Relaxed structures from a DFT study of O on Se's site in CdSe (P63mc)

They can include metastable forms and reference structures, such as a clean host or a free molecule. Learned potentials proposed many of the starting structures, and made any amorphous part.

A periodic cell (24 Cd, 1 O and 23 Se atoms), relaxed in r2SCAN+rVV10:
48
Lattice="8.6326 0 -7.0431 -4.3163 7.476 -7.0431 4.3163 7.476 7.0431" pbc="T T T"
Cd 6.199 8.906 -10.7
Se 2.183 8.738 -8.016
Se 6.406 8.729 -8.017
Se 4.281 4.952 -7.936
Cd 2.144 6.249 -7.071
Cd 6.434 6.235 -7.087
Cd 8.572 9.942 -7.07
Cd 4.295 9.942 -6.97
Cd 8.62 2.48 -6.662
Se 4.426 2.487 -4.358
O 8.653 2.505 -4.394
Se 6.55 6.16 -4.427
Se -2.17 6.319 -4.355
Se 2.14 6.255 -4.405
Se 8.665 9.946 -4.404
Se -0.088 9.978 -4.426
Se 6.537 13.814 -4.427
Se 4.332 9.98 -4.337
Cd 6.803 1.431 -3.652
Cd 8.647 4.649 -3.652
Cd 4.329 5.012 -3.559
Cd 8.639 12.458 -3.553
Cd 2.207 1.286 -3.457
Cd -0.008 5.003 -3.457
Cd 6.519 8.672 -3.523
Cd 10.824 8.692 -3.457
Cd 2.106 8.754 -3.519
Cd 4.386 12.524 -3.523
Se 8.613 4.907 -0.97
Se 4.296 4.981 -0.898
Se 2.12 8.697 -0.866
Se 6.46 8.703 -0.87
Se -0.005 12.445 -0.89
Se 4.3 12.45 -0.871
Se 2.084 1.261 -0.783
Se -0.024 4.905 -0.781
Se 10.837 8.737 -0.78
Cd 4.321 2.471 -0.044
Cd 2.137 6.205 0.035
Cd 6.481 6.191 -0.032
Cd 10.746 6.187 -0.044
Cd 4.286 9.945 0.008
Cd 8.617 9.94 0.032
Cd 2.144 13.687 0.035
Se 6.518 6.271 2.636
Se 2.121 6.165 2.688
Se 4.335 9.977 2.669
Cd 4.363 4.999 3.494

A periodic cell (24 Cd, 1 O and 23 Se atoms, charge +2), relaxed in r2SCAN+rVV10:
48
Lattice="8.6326 0 -7.0431 -4.3163 7.476 -7.0431 4.3163 7.476 7.0431" pbc="T T T"
Cd 4.27 5.016 -10.543
Cd 1.677 8.423 -10.402
Se 6.447 8.829 -8.095
Se 4.266 4.963 -7.914
Se 2.244 8.675 -7.916
Cd 6.362 6.361 -7.17
Cd 0.083 9.926 -7.062
Cd 4.307 2.492 -7.011
Cd 2.1 6.175 -7.033
Cd 8.617 9.916 -7.047
Cd 4.362 9.983 -7.031
O 9.827 3.164 -4.852
Se 6.327 6.383 -4.5
Se 6.403 13.621 -4.45
Se 4.247 2.521 -4.375
Se 2.175 6.186 -4.402
Se -2.294 6.4 -4.392
Se 0.31 9.814 -4.442
Se 4.305 10.002 -4.399
Se 8.661 9.962 -4.372
Cd -2.033 8.948 -3.71
Cd -0.085 5.138 -3.63
Cd 4.321 4.993 -3.477
Cd 6.452 8.84 -3.458
Cd 0.071 12.207 -3.467
Cd 4.18 12.472 -3.521
Cd 2.069 1.321 -3.422
Cd 8.36 5.459 -3.295
Cd 2.348 8.578 -3.348
Cd 10.84 9.417 -3.082
Se -0.198 4.975 -0.977
Se 4.333 4.944 -0.859
Se -0.052 12.418 -0.863
Se 4.248 12.438 -0.877
Se 2.204 1.225 -0.803
Se 8.532 5.04 -0.781
Se 6.47 8.737 -0.837
Se 2.142 8.573 -0.715
Se 10.943 8.818 -0.57
Cd 2.047 6.005 -0.146
Cd 10.763 6.226 -0.053
Cd 4.271 9.946 -0.018
Cd 2.101 13.662 0.022
Cd 6.367 6.293 0.118
Cd 0.243 2.659 0.16
Se 1.857 4.857 2.392
Se 4.309 10.064 2.633
Se 6.319 6.301 2.737

A periodic cell (24 Cd, 1 O and 23 Se atoms, charge +1, atomic moments summing to 0.5 μB), relaxed in r2SCAN+rVV10:
48
Lattice="8.6326 0 -7.0431 -4.3163 7.476 -7.0431 4.3163 7.476 7.0431" pbc="T T T"
Cd 4.363 4.96 -10.541
Cd 1.7 8.438 -10.389
Se 6.446 8.789 -8.115
Se 4.278 4.958 -7.907
Se 2.209 8.699 -7.885
Cd 6.406 6.322 -7.16
Cd 8.596 9.914 -7.062
Cd 4.38 9.975 -7.059
Cd 2.117 6.184 -7.029
Cd 0.041 9.948 -6.998
O 9.751 3.144 -4.843
Se 6.323 6.384 -4.484
Se 4.277 2.521 -4.411
Se 2.156 6.159 -4.394
Se -2.263 6.415 -4.406
Se 0.27 9.888 -4.384
Se 8.687 9.919 -4.391
Se 4.285 10.012 -4.419
Se 6.469 13.615 -4.396
Cd -2.129 9.005 -3.756
Cd -0.114 5.079 -3.608
Cd 2.075 1.358 -3.453
Cd 4.322 4.99 -3.46
Cd 6.442 8.859 -3.5
Cd -0.006 12.346 -3.481
Cd 4.213 12.479 -3.518
Cd 2.305 8.582 -3.393
Cd 10.81 8.743 -3.333
Cd 8.44 5.698 -3.223
Se -0.136 4.988 -0.965
Se 6.479 8.731 -0.865
Se 4.261 12.444 -0.868
Se 2.191 1.248 -0.83
Se 4.295 4.966 -0.838
Se 2.157 8.624 -0.755
Se -0.056 12.425 -0.85
Se 8.548 5.059 -0.737
Se 10.967 8.8 -0.686
Cd 2.045 6.105 -0.008
Cd 10.777 6.264 -0.002
Cd 8.672 9.932 -0.026
Cd 4.301 9.951 0.013
Cd 2.101 13.688 0.002
Cd 6.355 6.285 0.12
Cd 0.213 2.665 0.231
Se 1.828 4.964 2.45
Se 6.356 6.318 2.742
Se 4.231 10.002 2.657

A periodic cell (48 Cd, 1 O and 47 Se atoms), relaxed in r2SCAN+rVV10:
96
Lattice="0 0 14.0861 12.9489 7.476 0 0 14.9521 0" pbc="T T T"
Cd 4.295 2.494 0.001
Cd 2.141 6.207 0.033
Cd 6.465 6.222 0.006
Cd 4.303 9.957 0.021
Cd 8.635 9.961 0.031
Cd 2.133 13.707 0.031
Cd 6.452 13.698 0.007
Cd 10.767 13.681 0.002
Cd 8.618 17.435 0.008
Cd 12.935 17.427 0.007
Cd 10.793 21.178 0.002
Cd 12.941 9.96 0.401
O 0.008 2.499 2.659
Se 4.205 2.5 2.655
Se 2.108 6.143 2.676
Se 6.499 6.244 2.656
Se 10.868 6.349 2.654
Se 0.013 9.971 2.657
Se 4.333 9.98 2.68
Se 8.763 9.976 2.672
Se 10.872 13.611 2.654
Se 6.482 13.725 2.656
Se 2.123 13.827 2.671
Se 8.648 17.454 2.666
Cd 1.865 1.441 3.399
Cd 0.015 4.635 3.395
Cd 11.112 8.909 3.402
Cd 4.336 4.993 3.525
Cd 8.71 5.039 3.501
Cd 2.161 8.675 3.521
Cd 6.55 8.752 3.522
Cd 0.016 12.474 3.523
Cd 4.288 12.514 3.522
Cd 8.652 12.479 3.524
Cd 10.816 16.137 3.502
Cd 6.423 16.241 3.502
Se 2.09 1.271 6.067
Se 10.83 8.742 6.065
Se 12.935 12.387 6.062
Se 4.305 4.974 6.177
Se 2.144 8.694 6.175
Se 6.478 8.72 6.176
Se 4.286 12.459 6.177
Se 8.62 12.452 6.177
Se 6.44 16.202 6.156
Se 10.777 16.164 6.156
Se 8.642 19.94 6.155
Se 12.93 19.925 6.175
Cd 4.253 2.466 7.023
Cd 2.107 6.183 7.023
Cd 6.47 6.216 7.036
Cd 10.787 6.269 7.025
Cd 8.667 9.943 7.025
Cd 4.302 9.956 7.047
Cd 2.128 13.743 7.021
Cd 6.457 13.703 7.035
Cd 10.815 13.661 7.023
Cd 8.618 17.434 7.016
Cd 12.929 17.426 7.035
Cd 12.931 9.956 7.104
Se 0.011 2.499 9.732
Se 4.293 2.483 9.686
Se 2.134 6.221 9.685
Se 6.484 6.241 9.688
Se 10.809 6.276 9.688
Se 0.015 9.98 9.687
Se 4.329 9.977 9.701
Se 8.677 9.955 9.688
Se 6.488 13.714 9.687
Se 10.837 13.695 9.687
Se 2.173 13.753 9.684
Se 8.647 17.454 9.669
Cd 4.317 4.99 10.548
Cd 8.656 12.461 10.549
Cd 8.656 4.999 10.552
Cd 2.17 8.719 10.57
Cd 6.499 8.738 10.573
Cd 0.02 12.482 10.553
Cd 4.321 12.478 10.571
Cd 6.481 16.215 10.551
Cd 10.804 16.199 10.553
Cd 2.147 1.267 10.655
Cd 0.015 4.965 10.658
Cd 10.826 8.745 10.659
Se 4.304 4.986 13.199
Se 2.147 8.697 13.224
Se 6.475 8.724 13.226
Se 8.604 12.446 13.199
Se 4.287 12.456 13.225
Se 6.453 16.195 13.207
Se 10.775 16.178 13.209
Se 8.632 19.933 13.208
Se 12.944 19.921 13.203
Se 2.073 1.279 13.32
Se 10.857 8.761 13.322
Se 12.937 12.369 13.323

A periodic cell (48 Cd, 1 O and 47 Se atoms), relaxed in r2SCAN+rVV10:
96
Lattice="0 0 14.0861 12.9489 7.476 0 0 14.9521 0" pbc="T T T"
Cd 4.324 2.51 0.02
Cd 2.173 6.227 0.025
Cd 4.315 9.968 0.042
Cd 8.62 9.982 0.031
Cd 2.139 13.691 0.024
Cd 10.757 13.7 0.022
Cd 8.629 17.448 0.035
Cd 10.805 21.169 0.022
Cd 12.946 9.969 0.4
O 0.003 2.492 2.648
Se 6.503 6.252 2.642
Se 0.006 9.932 2.639
Se 6.445 13.722 2.639
Se 4.204 2.506 2.662
Se 2.111 6.129 2.674
Se 10.856 6.329 2.664
Se 4.321 9.97 2.686
Se 8.751 9.974 2.679
Se 10.839 13.598 2.667
Se 2.096 13.797 2.674
Se 8.636 17.446 2.683
Cd 1.845 1.429 3.381
Cd 0.004 4.619 3.379
Cd 11.112 8.908 3.388
Cd 4.352 5.006 3.529
Cd 8.695 5.031 3.505
Cd 2.16 8.65 3.515
Cd 6.544 8.758 3.521
Cd 0.001 12.424 3.525
Cd 4.257 12.504 3.518
Cd 8.599 12.477 3.533
Cd 10.804 16.123 3.504
Cd 6.409 16.232 3.503
Se 2.092 1.281 6.055
Se 10.86 8.763 6.063
Se 12.947 12.388 6.056
Se 4.328 4.992 6.182
Se 8.655 4.997 6.157
Se 2.165 8.695 6.164
Se 6.493 8.739 6.167
Se 0.002 12.439 6.178
Se 4.287 12.467 6.165
Se 8.612 12.458 6.185
Se 6.449 16.209 6.157
Se 10.791 16.168 6.157
Cd 4.256 2.477 7.011
Cd 2.114 6.187 7.008
Cd 6.493 6.24 7.046
Cd 10.811 6.285 7.01
Cd 0 9.939 7.045
Cd 8.689 9.947 7.016
Cd 4.316 9.966 7.04
Cd 6.446 13.714 7.042
Cd 10.823 13.659 7.011
Cd 2.136 13.762 7.009
Cd 8.631 17.443 7.01
Cd 0.002 2.497 7.139
Se 4.285 2.473 9.678
Se 2.12 6.211 9.677
Se 6.48 6.235 9.697
Se 10.793 6.273 9.677
Se 8.671 9.947 9.682
Se 0.005 9.969 9.697
Se 4.323 9.97 9.693
Se 6.472 13.713 9.693
Se 10.827 13.69 9.678
Se 2.17 13.755 9.678
Se 8.639 17.445 9.671
Se 0.001 2.497 9.763
Cd 4.306 4.98 10.521
Cd 0.01 12.481 10.522
Cd 8.646 12.458 10.521
Cd 2.165 8.704 10.563
Cd 6.493 8.736 10.572
Cd 4.307 12.47 10.567
Cd 6.471 16.218 10.554
Cd 10.791 16.186 10.559
Cd 8.652 19.939 10.556
Cd 2.15 1.258 10.693
Cd 0 4.975 10.697
Cd 10.803 8.73 10.694
Se 4.321 4.989 13.183
Se 2.17 8.709 13.22
Se 6.477 8.732 13.227
Se 4.297 12.458 13.222
Se 8.615 12.459 13.182
Se 6.47 16.217 13.212
Se 10.774 16.183 13.216
Se 8.652 19.937 13.215
Se 12.947 19.92 13.183
Se 2.102 1.279 13.348
Se 10.84 8.754 13.351
Se 12.94 12.399 13.351
Cd 6.478 6.223 14.074
Cd 6.466 13.712 14.072
Cd 12.943 17.431 14.073

A periodic cell (24 Cd, 1 O and 23 Se atoms), relaxed in HSE06:
48
Lattice="8.6326 0 -7.0431 -4.3163 7.476 -7.0431 4.3163 7.476 7.0431" pbc="T T T"
Cd 6.199 8.906 -10.7
Se 2.183 8.738 -8.016
Se 6.406 8.729 -8.017
Se 4.281 4.952 -7.936
Cd 2.144 6.249 -7.071
Cd 6.434 6.235 -7.087
Cd 8.572 9.942 -7.07
Cd 4.295 9.942 -6.97
Cd 8.62 2.48 -6.662
Se 4.426 2.487 -4.358
O 8.653 2.505 -4.394
Se 6.55 6.16 -4.427
Se -2.17 6.319 -4.355
Se 2.14 6.255 -4.405
Se 8.665 9.946 -4.404
Se -0.088 9.978 -4.426
Se 6.537 13.814 -4.427
Se 4.332 9.98 -4.337
Cd 6.803 1.431 -3.652
Cd 8.647 4.649 -3.652
Cd 4.329 5.012 -3.559
Cd 8.639 12.458 -3.553
Cd 2.207 1.286 -3.457
Cd -0.008 5.003 -3.457
Cd 6.519 8.672 -3.523
Cd 10.824 8.692 -3.457
Cd 2.106 8.754 -3.519
Cd 4.386 12.524 -3.523
Se 8.613 4.907 -0.97
Se 4.296 4.981 -0.898
Se 2.12 8.697 -0.866
Se 6.46 8.703 -0.87
Se -0.005 12.445 -0.89
Se 4.3 12.45 -0.871
Se 2.084 1.261 -0.783
Se -0.024 4.905 -0.781
Se 10.837 8.737 -0.78
Cd 4.321 2.471 -0.044
Cd 2.137 6.205 0.035
Cd 6.481 6.191 -0.032
Cd 10.746 6.187 -0.044
Cd 4.286 9.945 0.008
Cd 8.617 9.94 0.032
Cd 2.144 13.687 0.035
Se 6.518 6.271 2.636
Se 2.121 6.165 2.688
Se 4.335 9.977 2.669
Cd 4.363 4.999 3.494

A periodic cell (24 Cd, 1 O and 23 Se atoms, charge +2), relaxed in HSE06:
48
Lattice="8.6326 0 -7.0431 -4.3163 7.476 -7.0431 4.3163 7.476 7.0431" pbc="T T T"
Cd 4.266 5.02 -10.55
Cd 1.68 8.421 -10.403
Se 6.45 8.823 -8.078
Se 4.267 4.964 -7.923
Se 2.233 8.668 -7.925
Cd 6.369 6.35 -7.171
Cd 0.09 9.926 -7.059
Cd 4.307 2.5 -7.003
Cd 2.105 6.175 -7.032
Cd 8.626 9.915 -7.045
Cd 4.352 9.981 -7.035
O 9.823 3.152 -4.859
Se 6.327 6.377 -4.494
Se 4.252 2.51 -4.365
Se 2.171 6.191 -4.398
Se -2.291 6.396 -4.399
Se 0.287 9.825 -4.442
Se 4.31 9.997 -4.399
Se 8.663 9.965 -4.364
Se 6.393 13.622 -4.442
Cd -2.04 8.945 -3.704
Cd -0.087 5.139 -3.628
Cd 4.313 4.989 -3.478
Cd 6.454 8.837 -3.456
Cd 0.073 12.21 -3.468
Cd 4.175 12.466 -3.514
Cd 2.069 1.322 -3.419
Cd 2.332 8.585 -3.364
Cd 8.353 5.443 -3.295
Cd 10.845 9.412 -3.09
Se -0.183 4.981 -0.976
Se 4.331 4.942 -0.86
Se -0.047 12.418 -0.863
Se 4.251 12.443 -0.869
Se 2.21 1.234 -0.805
Se 8.533 5.05 -0.78
Se 6.474 8.739 -0.833
Se 2.151 8.577 -0.732
Se 10.939 8.826 -0.583
Cd 2.052 6.014 -0.149
Cd 10.77 6.232 -0.047
Cd 4.278 9.951 -0.01
Cd 2.101 13.673 0.016
Cd 0.248 2.661 0.149
Cd 6.362 6.293 0.12
Se 1.85 4.837 2.386
Se 4.31 10.068 2.645
Se 6.323 6.301 2.738

A periodic cell (24 Cd, 1 O and 23 Se atoms, charge +1, net moment 1 μB), relaxed in HSE06:
48
Lattice="8.6326 0 -7.0431 -4.3163 7.476 -7.0431 4.3163 7.476 7.0431" pbc="T T T"
Cd 4.358 4.964 -10.546
Cd 1.697 8.435 -10.387
Se 6.444 8.795 -8.099
Se 4.282 4.96 -7.915
Se 2.203 8.694 -7.894
Cd 6.407 6.32 -7.157
Cd 8.604 9.917 -7.06
Cd 4.367 9.984 -7.063
Cd 2.121 6.184 -7.031
Cd 0.048 9.948 -7
O 9.75 3.128 -4.852
Se 6.322 6.381 -4.474
Se 4.28 2.513 -4.404
Se 2.146 6.159 -4.392
Se -2.263 6.411 -4.41
Se 0.253 9.904 -4.391
Se 8.686 9.922 -4.386
Se 4.284 10.008 -4.419
Se 6.454 13.619 -4.385
Cd -2.128 9.004 -3.751
Cd -0.12 5.071 -3.601
Cd 2.075 1.357 -3.451
Cd 4.313 4.985 -3.46
Cd 6.44 8.863 -3.498
Cd -0.002 12.348 -3.474
Cd 4.206 12.473 -3.514
Cd 2.288 8.585 -3.407
Cd 10.816 8.729 -3.346
Cd 8.429 5.667 -3.227
Se -0.126 5 -0.956
Se 6.484 8.738 -0.859
Se 4.263 12.448 -0.866
Se 2.198 1.256 -0.83
Se 4.298 4.962 -0.84
Se 2.162 8.623 -0.767
Se -0.05 12.431 -0.845
Se 8.549 5.076 -0.735
Se 10.968 8.796 -0.694
Cd 2.055 6.108 -0.016
Cd 10.785 6.269 0.013
Cd 8.68 9.938 -0.023
Cd 4.305 9.956 0.016
Cd 2.104 13.698 -0.002
Cd 6.351 6.289 0.123
Cd 0.221 2.667 0.217
Se 1.828 4.945 2.44
Se 6.358 6.316 2.745
Se 4.237 9.997 2.659

A periodic cell (24 Cd, 1 O and 23 Se atoms, charge +2), relaxed in DD-RSH-CAM:
48
Lattice="8.6326 0 -7.0431 -4.3163 7.476 -7.0431 4.3163 7.476 7.0431" pbc="T T T"
Cd 1.697 8.422 -10.41
Se 6.451 8.827 -8.084
Se 4.274 4.964 -7.928
Se 2.245 8.675 -7.925
Cd 6.374 6.35 -7.177
Cd 0.103 9.93 -7.054
Cd 4.31 2.504 -7.002
Cd 2.114 6.178 -7.036
Cd 4.359 9.986 -7.03
O 9.827 3.151 -4.868
Se 6.325 6.371 -4.499
Se 4.259 2.514 -4.367
Se 2.167 6.192 -4.402
Se -2.304 6.403 -4.399
Se 0.278 9.821 -4.436
Se 4.307 9.995 -4.396
Se 8.665 9.95 -4.366
Se 6.388 13.612 -4.444
Cd -2.061 8.955 -3.711
Cd -0.097 5.145 -3.629
Cd 4.307 4.994 -3.478
Cd 6.45 8.83 -3.458
Cd 0.054 12.215 -3.472
Cd 4.165 12.461 -3.511
Cd 8.577 12.485 -3.515
Cd 2.072 1.327 -3.419
Cd 2.325 8.586 -3.368
Cd 8.347 5.432 -3.292
Cd 10.847 9.4 -3.088
Se -0.179 4.981 -0.976
Se 4.335 4.947 -0.857
Se -0.047 12.418 -0.863
Se 4.253 12.448 -0.866
Se 2.214 1.241 -0.802
Se 8.534 5.049 -0.776
Se 6.479 8.74 -0.833
Se 2.157 8.581 -0.729
Se 10.946 8.824 -0.574
Cd 2.055 6.021 -0.138
Cd 10.774 6.231 -0.044
Cd -0.003 9.913 -0.004
Cd 4.286 9.955 -0.01
Cd 2.099 13.681 0.011
Cd 6.364 6.296 0.124
Cd 0.254 2.664 0.162
Se 1.83 4.807 2.382
Se 4.311 10.069 2.644
Se 6.313 6.301 2.745

A periodic cell (24 Cd, 1 O and 23 Se atoms), relaxed in DD-RSH-CAM:
48
Lattice="8.6326 0 -7.0431 -4.3163 7.476 -7.0431 4.3163 7.476 7.0431" pbc="T T T"
Cd 6.178 8.917 -10.709
Se 2.194 8.738 -8.026
Se 6.399 8.735 -8.026
Se 4.287 4.957 -7.933
Cd 6.442 6.243 -7.092
Cd 2.146 6.253 -7.073
Cd 8.571 9.937 -7.073
Cd -2.173 6.218 -7.006
Cd 4.296 9.949 -6.968
Cd 8.622 2.478 -6.651
Se 4.43 2.489 -4.354
O 8.642 2.498 -4.399
Se 6.554 6.148 -4.428
Se 2.132 6.248 -4.405
Se -2.179 6.33 -4.351
Se 8.661 9.938 -4.405
Se -0.099 9.974 -4.425
Se 6.541 13.816 -4.428
Se 4.33 9.981 -4.334
Cd 6.807 1.432 -3.659
Cd 8.645 4.628 -3.664
Cd 4.324 5.016 -3.557
Cd 8.638 12.45 -3.552
Cd 2.209 1.286 -3.454
Cd -0.021 5.002 -3.454
Cd 6.515 8.661 -3.523
Cd 10.821 8.688 -3.452
Cd 2.098 8.751 -3.522
Cd 4.388 12.529 -3.523
Se 8.621 4.907 -0.98
Se 4.294 4.985 -0.894
Se 2.127 8.703 -0.868
Se 6.468 8.7 -0.869
Se -0.002 12.441 -0.887
Se 4.3 12.456 -0.87
Se 2.088 1.271 -0.776
Se -0.021 4.897 -0.776
Se 10.842 8.743 -0.774
Cd 4.334 2.472 -0.047
Cd 2.135 6.211 0.036
Cd 6.487 6.187 -0.035
Cd 10.751 6.191 -0.049
Cd 4.295 9.949 0.01
Cd 8.62 9.945 0.034
Se 6.517 6.269 2.635
Se 2.113 6.159 2.692
Se 4.334 9.974 2.676
Cd 4.36 4.995 3.495

A periodic cell (24 Cd, 1 O and 23 Se atoms, charge +1, net moment 1 μB), relaxed in DD-RSH-CAM:
48
Lattice="8.6326 0 -7.0431 -4.3163 7.476 -7.0431 4.3163 7.476 7.0431" pbc="T T T"
Cd 1.669 8.414 -10.367
Se 6.458 8.836 -8.107
Se 4.295 4.981 -7.907
Se 2.248 8.707 -7.885
Cd 4.425 2.474 -7.096
Cd 6.398 6.37 -7.145
Cd 2.129 6.19 -7.026
Cd 8.621 9.933 -7.027
Cd 0.103 9.977 -6.999
Cd 4.393 10.032 -7.04
O 9.841 3.113 -4.925
Se 6.301 6.393 -4.468
Se 4.292 2.519 -4.426
Se 2.1 6.131 -4.387
Se -2.298 6.406 -4.419
Se 0.282 9.906 -4.382
Se 8.702 9.901 -4.372
Se 4.256 9.993 -4.406
Se 6.421 13.587 -4.361
Cd -2.075 8.964 -3.747
Cd -0.178 5.024 -3.599
Cd 2.07 1.382 -3.492
Cd 4.283 4.988 -3.466
Cd 6.439 8.877 -3.501
Cd 8.653 12.408 -3.501
Cd 4.141 12.457 -3.515
Cd 2.279 8.546 -3.374
Cd 10.796 8.49 -3.419
Cd -0.068 12.344 -3.45
Cd 8.45 5.788 -3.198
Se -0.143 5.023 -0.952
Se 2.258 1.276 -0.857
Se 6.508 8.777 -0.858
Se 4.263 12.46 -0.866
Se 4.316 4.99 -0.84
Se -0.056 12.446 -0.827
Se 8.559 5.115 -0.715
Se 2.177 8.627 -0.735
Se 11.006 8.803 -0.726
Cd 2.06 6.098 -0.016
Cd 4.326 9.978 0.041
Cd 2.111 13.723 -0.016
Cd 0.242 2.657 0.125
Cd 6.36 6.339 0.133
Cd 10.797 6.312 0.05
Se 1.751 4.807 2.421
Se 4.177 9.96 2.676
Se 6.296 6.32 2.756

A periodic cell (24 Cd and 24 Se atoms), relaxed in DD-RSH-CAM:
48
Lattice="8.6326 0 -7.0431 -4.3163 7.476 -7.0431 4.3163 7.476 7.0431" pbc="T T T"
Cd 4.344 4.98 -10.561
Cd 2.19 8.706 -10.56
Se 4.322 4.969 -7.912
Se 2.166 8.701 -7.913
Se 6.48 8.717 -7.913
Cd -2.164 6.23 -7.035
Cd 2.164 6.209 -7.038
Cd 6.474 6.227 -7.038
Cd 4.323 9.95 -7.032
Cd 0.014 9.953 -7.036
Cd 6.476 13.68 -7.04
Se 4.35 2.485 -4.391
Se 8.653 2.497 -4.391
Se -2.139 6.241 -4.389
Se 2.181 6.224 -4.389
Se 6.485 6.237 -4.393
Se 0.027 9.968 -4.387
Se 4.341 9.971 -4.384
Se 8.661 9.965 -4.39
Se 6.493 13.693 -4.39
Cd 2.191 1.252 -3.517
Cd 0.015 4.988 -3.518
Cd 4.336 4.977 -3.516
Cd 8.644 4.989 -3.507
Cd -2.136 8.737 -3.521
Cd 2.186 8.715 -3.518
Cd 6.498 8.727 -3.511
Cd 0.02 12.465 -3.511
Cd 4.331 12.465 -3.506
Se 2.164 1.244 -0.868
Se -0.001 4.975 -0.869
Se 4.32 4.967 -0.868
Se 8.629 4.968 -0.863
Se 2.169 8.7 -0.871
Se 6.481 8.717 -0.865
Se 10.8 8.696 -0.87
Se 0.005 12.44 -0.866
Se 4.312 12.455 -0.861
Cd 0.006 2.489 0.006
Cd 2.164 6.206 0.013
Cd 6.473 6.225 0.009
Cd 0.017 9.944 0.005
Cd 4.319 9.96 0.004
Cd 8.651 9.95 0.002
Se 2.173 6.225 2.658
Se 6.493 6.237 2.653
Se 4.342 9.972 2.652
Cd 2.191 8.72 3.527
